Computed properties of Cu2Au3Sn (C2/m)

This crystal was built from Cu5Sn (C2/m) by replacing 60% of the Cu by Au in an ordered pattern. Relaxed with PBEsol (GPAW) in place of PBEsol (our DFT code), this cell has proportions that differ by 6%, so its geometry is uncertain.

PBEsol: plane-wave DFT (our DFT code), gave the structure
HSE06: hybrid DFT (our DFT code), relaxed for itself
PET-OMAD-S: machine-learned potential, relaxed for itself
r2SCAN: meta-GGA DFT (our DFT code), relaxed for itself

Computing times, on virtual CPUs of a shared AMD EPYC server
Method | k-points | One run
PBEsol (our DFT code) | 12×12×8 | 2.1 min on 1 CPU
r2SCAN (our DFT code) | 12×12×8 | 1.7 min on 1 CPU
HSE06 (our DFT code) | 10×10×7 | 91 s on 12 CPUs
PET-OMAD-S | n/a | under 1 s on 1 CPU
One run is the wall time to compute the 6-atom cell from scratch, at fixed geometry with those k-points, plus any analysis of its bands, orbitals and charges, which differs between methods.

PBEsol: This metal's shear constants change too much with the k-mesh or smearing to give. HSE06 tends to make a metal's bands too wide and its moments too large, so a GGA is often nearer to measurement. The density of states is a broadened average over interpolated bands, and can be 20% or more from the value at the Fermi level itself.

Monoclinic, C2/m (No. 12), with a = 8.743 Å, b = 3.961 Å, c = 5.810 Å, β = 105.6°
Au 2a (0, 0, 0), 4i (0.674, 0, 0.312)
Cu 4i (0.330, 0, 0.149)
Sn 2c (0, 0, 1/2)

Formation energy (eV/atom): PBEsol gives −0.029, HSE06 gives −0.056, PET-OMAD-S gives −0.025, r2SCAN gives 0.010
Volume per atom (Å³): PBEsol gives 16.15, HSE06 gives 16.64, PET-OMAD-S gives 16.21, r2SCAN gives 16.64
Bulk modulus (GPa): PBEsol gives 104, PET-OMAD-S gives 114, r2SCAN gives 83
Density of states within 0.4 eV of E_F (states/eV per atom): PBEsol gives 0.32, HSE06 gives 0.24, r2SCAN gives 0.29

It has no band gap in PBEsol. It has none in HSE06 either. N12 in the program VASP has no result, as it relaxes the crystal to another structure.

At 0 K, PBEsol finds no imaginary vibration at the zone centre, though PET-OMAD-S finds a vibration that is very soft or unstable. Its PBEsol energy of mixing from Cu5Sn and Au5Sn in the C2/m structure is −12 meV/atom.